Relaxed structures: BaSrMn2O6

In BaSrMn2O6, the spins of the Mn atoms were started parallel, alternating in sign from one plane of Mn to the next, or absent. The atoms, the lattice and the sizes of the moments relaxed in each state.

BaSrMn2O6 (P-6m2), spins ferromagnetic, unstable to distortion according to a learned potential, relaxed in PBE (VASP):
{"group": "P-6m2", "cell": {"a": 5.648, "c": 4.908}, "sites": [["Ba", "1c", "1/3", "2/3", 0], ["Mn", "2i", "2/3", "1/3", 0.2498], ["O", "3j", 0.3646, 0.1823, 0], ["O", "3k", 0.5161, 0.0322, 0.5], ["Sr", "1b", 0, 0, 0.5]]}

BaSrMn2O6 (started in P-6m2), spins alternating (0001) planes, relaxed in PBE (VASP):
{"group": "P3m1", "cell": {"a": 5.66, "c": 4.805}, "sites": [["Ba", "1b", "1/3", "2/3", 0.9984], ["Mn", "1c", "2/3", "1/3", 0.2501], ["Mn", "1c", "2/3", "1/3", 0.751], ["O", "3d", 0.3629, 0.1814, 0.0008], ["O", "3d", 0.5154, 0.0308, 0.5006], ["Sr", "1a", 0, 0, 0.4964]]}

BaSrMn2O6 (P-6m2), no spin, relaxed in PBE (VASP):
{"group": "P-6m2", "cell": {"a": 5.617, "c": 4.769}, "sites": [["Ba", "1c", "1/3", "2/3", 0], ["Mn", "2i", "2/3", "1/3", 0.239], ["O", "3j", 0.3579, 0.1789, 0], ["O", "3k", 0.5193, 0.0385, 0.5], ["Sr", "1b", 0, 0, 0.5]]}
